Relaxed structures: WAlO4

The amount of Ta in WAlO4 was varied, by putting it in place of one Al atom in cells of 36 and 24 atoms. In each cell the atoms and the lattice relaxed.

WAlO4 (C2/m), relaxed in r2SCAN+rVV10+SOC:
{"group": "C2/m", "cell": {"a": 9.089, "b": 5.713, "c": 4.549, "beta": 92.27}, "sites": [["Al", "4i", 0.2395, 0, 0.511], ["O", "4i", 0.0978, 0, 0.8], ["O", "4i", 0.1151, 0.5, 0.777], ["O", "8j", 0.1503, 0.2538, 0.3021], ["W", "4g", 0, 0.272, 0]]}

Ta substituting for Al in WAlO4 (C2/m), 16.7% Ta, relaxed in r2SCAN:
36
Lattice="-4.4244 2.8615 -4.6287 4.7907 2.8596 -4.6269 0.1851 -5.717 -4.6249" pbc="T T T"
O -0.961 -1.375 -10.653
O 1.468 0.038 -10.257
O 1.294 2.875 -10.169
W 0.37 -1.251 -9.268
W 0.304 4.433 -9.309
W 0.314 1.313 -9.239
O -0.531 -2.854 -8.373
O -0.592 2.878 -8.322
O 3.841 -2.865 -8.223
O -0.775 0.01 -8.221
O 1.68 -1.41 -7.862
O 1.685 1.374 -7.866
O -2.93 -1.414 -7.817
O -2.892 1.483 -7.813
O 1.676 4.297 -7.847
Ta -1.835 -2.87 -6.964
Al 2.674 -0.029 -7.032
Al -1.896 2.898 -6.95
Al 2.466 -2.849 -6.893
Al 2.428 2.778 -6.938
Al -2.121 0.083 -6.828
O 3.454 1.44 -6.066
O -1.157 -4.424 -6.034
O 3.459 -1.456 -6.046
O -1.145 -1.319 -6.018
O -1.125 1.433 -6.011
O 1.324 -0.032 -5.663
O 1.083 -2.868 -5.561
O -3.292 2.862 -5.637
O 1.131 2.861 -5.576
W 0.25 1.257 -4.658
W 0.198 -4.465 -4.599
W 0.259 -1.293 -4.552
O -0.758 -2.866 -3.737
O -0.918 -0.009 -3.626
O 1.496 1.412 -3.218

Ta substituting for Al in WAlO4 (C2/m), 16.7% Ta, relaxed in PBEsol:
36
Lattice="-4.4266 2.8619 -4.6327 4.7842 2.8595 -4.6227 0.1812 -5.7175 -4.6249" pbc="T T T"
O -0.967 -1.374 -10.655
O 1.459 0.038 -10.252
O 1.282 2.871 -10.166
W 0.362 -1.257 -9.268
W 0.298 4.427 -9.307
W 0.307 1.313 -9.239
O -0.536 -2.854 -8.379
O -0.594 2.878 -8.324
O 3.835 -2.866 -8.225
O -0.783 0.008 -8.226
O 1.669 -1.411 -7.861
O 1.674 1.373 -7.865
O -2.933 -1.421 -7.825
O -2.9 1.484 -7.817
O 1.666 4.305 -7.848
Ta -1.838 -2.871 -6.96
Al 2.665 -0.03 -7.027
Al -1.905 2.899 -6.953
Al 2.459 -2.85 -6.892
Al 2.421 2.779 -6.937
Al -2.126 0.082 -6.836
O 3.449 1.441 -6.06
O -1.156 -4.427 -6.034
O 3.455 -1.457 -6.042
O -1.147 -1.318 -6.018
O -1.127 1.433 -6.013
O 1.319 -0.031 -5.658
O 1.074 -2.867 -5.557
O -3.298 2.86 -5.635
O 1.122 2.864 -5.573
W 0.241 1.262 -4.657
W 0.194 -4.457 -4.599
W 0.25 -1.292 -4.555
O -0.758 -2.866 -3.739
O -0.924 -0.008 -3.628
O 1.49 1.411 -3.217

Ta substituting for Al in WAlO4 (C2/m), 16.7% Ta, relaxed in r2SCAN+rVV10+SOC:
36
Lattice="-4.4132 2.8592 -4.6192 4.7734 2.8565 -4.613 0.1828 -5.7117 -4.6132" pbc="T T T"
O -0.962 -1.373 -10.628
O 1.461 0.04 -10.229
O 1.287 2.871 -10.141
W 0.299 4.428 -9.284
W 0.365 -1.251 -9.245
W 0.307 1.314 -9.214
O -0.534 -2.852 -8.357
O -0.598 2.875 -8.299
O 3.822 -2.862 -8.2
O -0.78 0.009 -8.199
O -2.924 -1.41 -7.797
O 1.67 -1.409 -7.84
O 1.674 1.373 -7.845
O -2.888 1.481 -7.792
O 1.665 4.292 -7.825
Al 2.663 -0.029 -7.013
Ta -1.832 -2.865 -6.948
Al 2.455 -2.847 -6.874
Al 2.42 2.775 -6.92
Al -1.895 2.896 -6.934
Al -2.117 0.083 -6.812
O 3.44 1.436 -6.051
O -1.155 -4.421 -6.022
O 3.447 -1.454 -6.03
O -1.141 -1.318 -6.003
O -1.123 1.432 -5.998
O 1.32 -0.033 -5.649
O -3.281 2.858 -5.626
O 1.127 2.859 -5.561
O 1.078 -2.866 -5.548
W 0.195 -4.461 -4.59
W 0.248 1.256 -4.647
W 0.256 -1.294 -4.54
O -0.761 -2.864 -3.729
O -0.92 -0.008 -3.617
O 1.488 1.41 -3.207

Ta substituting for Al in WAlO4 (C2/m), 25% Ta, relaxed in r2SCAN:
24
Lattice="0 -5.7435 0 4.4723 2.8717 4.6114 -4.8475 2.8717 4.6154" pbc="T T T"
O -0.94 0 0.911
O -1.099 -2.872 1.093
O 1.346 -4.149 1.393
O 1.346 -1.594 1.393
Al -2.461 -2.872 2.445
Al 2.191 -2.872 2.47
O 3.077 -1.397 3.208
O 3.077 1.397 3.208
O -1.531 -1.409 3.263
O -1.531 1.409 3.263
O 0.879 0 3.508
O 0.815 -2.872 3.731
O -3.857 -2.872 3.786
W -0.147 -1.27 4.62
W 4.414 -1.257 4.574
W -0.147 1.27 4.62
W 4.414 1.257 4.574
O -1.102 2.872 5.501
O -1.226 0 5.72
O 1.187 -1.405 6.006
O 1.187 1.406 6.006
Ta -2.658 2.872 6.611
Al 2.122 2.872 6.839
O 0.682 2.872 8.129

Ta substituting for Al in WAlO4 (C2/m), 25% Ta, relaxed in PBEsol:
24
Lattice="0 -5.7463 0 4.4738 2.8731 4.6102 -4.8407 2.8731 4.606" pbc="T T T"
O -0.935 0 0.904
O -1.091 -2.873 1.085
Al -2.456 -2.873 2.438
Al 2.198 -2.873 2.466
O 3.083 -1.388 3.207
O 3.083 1.388 3.207
O -1.528 -1.41 3.259
O -1.528 1.41 3.259
O 0.874 0 3.506
O 0.817 -2.873 3.731
O -3.86 -2.873 3.779
W -0.146 -1.275 4.618
W 4.418 -1.268 4.576
W -0.146 1.275 4.618
W 4.418 1.268 4.576
O -1.092 2.873 5.491
O -1.216 0 5.715
O 1.193 -1.406 6.001
O -3.494 -1.273 5.991
O -3.494 1.273 5.991
O 1.193 1.406 6.001
Ta -2.659 2.873 6.607
Al 2.122 2.873 6.837
O 0.682 2.873 8.126

Ta substituting for Al in WAlO4 (C2/m), 25% Ta, relaxed in r2SCAN+rVV10+SOC:
24
Lattice="0 -5.7393 0 4.4638 2.8697 4.5972 -4.8332 2.8697 4.5962" pbc="T T T"
O -0.938 0 0.912
O -1.096 -2.87 1.09
O 1.342 -4.141 1.385
O 1.342 -1.599 1.385
Al -2.452 -2.87 2.438
Al 2.188 -2.87 2.458
O 3.068 -1.393 3.197
O 3.068 1.393 3.197
O -1.526 -1.409 3.254
O -1.526 1.409 3.254
O 0.878 0 3.492
O 0.815 -2.87 3.717
O -3.844 -2.87 3.77
W -0.142 -1.27 4.606
W 4.403 -1.257 4.558
W -0.142 1.27 4.606
W 4.403 1.257 4.558
O -1.089 2.87 5.484
O -1.22 0 5.703
O 1.19 -1.404 5.986
O 1.19 1.404 5.986
Ta -2.655 2.87 6.578
Al 2.122 2.87 6.821
O 0.686 2.87 8.098
